TaMo2CrO6 (R3)

TaMo2CrO6 was modelled from VMo2CrO6 (R3) by replacing V by Ta.

How was it computed?
Our DFT code relaxed the cell in r2SCAN, with our DFT code's soft PAW datasets, plane waves to 500 eV, Gaussian smearing of 0.1 eV. That geometry also served for MS1 (VASP).

Computing times, on virtual CPUs of a shared AMD EPYC server
Method | k-points | One run
r2SCAN (our DFT code) | 8×8×8 | 3.5 min on 1 CPU
MS1 (VASP) | 8×8×8 | not given
r2SCAN+rVV10 (our DFT code) | 8×8×8 | 2.6 min on 1 CPU
PBEsol+DMFT (w2dynamics) | 8×8×8 | not given
One run is the wall time to compute the 10-atom cell from scratch, at fixed geometry with those k-points, plus any analysis of its bands, orbitals and charges, which differs between methods. DMFT's k-points and times are for primitive cells, which can have fewer atoms, and one run covers its bands and all the iterations of its loop.

r2SCAN tends to overstate a metal's moments. r2SCAN often misses the gap of magnetic compounds like this one. MS1 is a meta-GGA “made simple”, with one fitted parameter. The density of states is a broadened average over interpolated bands, and can be 20% or more from the value at the Fermi level itself. Bulk TaMo2CrO6 was computed with parallel spins. At its relaxed geometry under PBEsol, one antiparallel start ends within 15 meV per magnetic atom, so the true order is left open. That test may not hold for r2SCAN, which finds much larger moments. A review of the runs doubts the spin moment per atom and density of states from MS1 (VASP), as the run may have ended in a false, metastable or unconverged electronic or spin state.

What does the calculation predict?
Property | Method and value
Spin moment per atom (μB) | MS1 gives 0.05
Density of states at E_F (states/eV per atom) | MS1 gives 0.44

The hybrid HSE06 in our DFT code has no result, as its electronic state failed the program's own checks. The machine-learned potential CHGNet 0.3.0 has no result, as it relaxes the parent to another structure. Dynamical mean-field theory (PBEsol+DMFT in w2dynamics; U = 5.7 eV and J = 0.7 eV on Cr d; U = 3.7 eV and J = 0.53 eV on Mo d; a static U of 8 eV on O p) describes the paramagnet at 600 K. Such results depend on U and J, and some true Mott insulators stay metals. The paramagnet is a bad metal, in which d electrons of Cr and Mo scatter too strongly to form quasiparticles, so it has no mass enhancement. It has unscreened d moments of up to 2.6 μB.

What is known of its stability?
At 0 K, r2SCAN finds it unstable, with imaginary vibration at the zone centre (down to 36i cm⁻¹), though PBEsol in our DFT code finds no imaginary vibration at the zone centre.

Where are the atoms?
data_TaMo2CrO6
_symmetry_space_group_name_H-M 'R3'
_symmetry_Int_Tables_number 146
_cell_length_a 4.85
_cell_length_b 4.85
_cell_length_c 15.828
_cell_angle_alpha 90
_cell_angle_beta 90
_cell_angle_gamma 120
loop_
_atom_site_label
_atom_site_fract_x
_atom_site_fract_y
_atom_site_fract_z
O1 0.3465 0.0008 0.269
O2 0.3178 0.3207 0.0961
Ta1 0 0 0.5099
Cr1 0 0 0.0087
Mo1 0 0 0.1891
Mo2 0 0 0.6874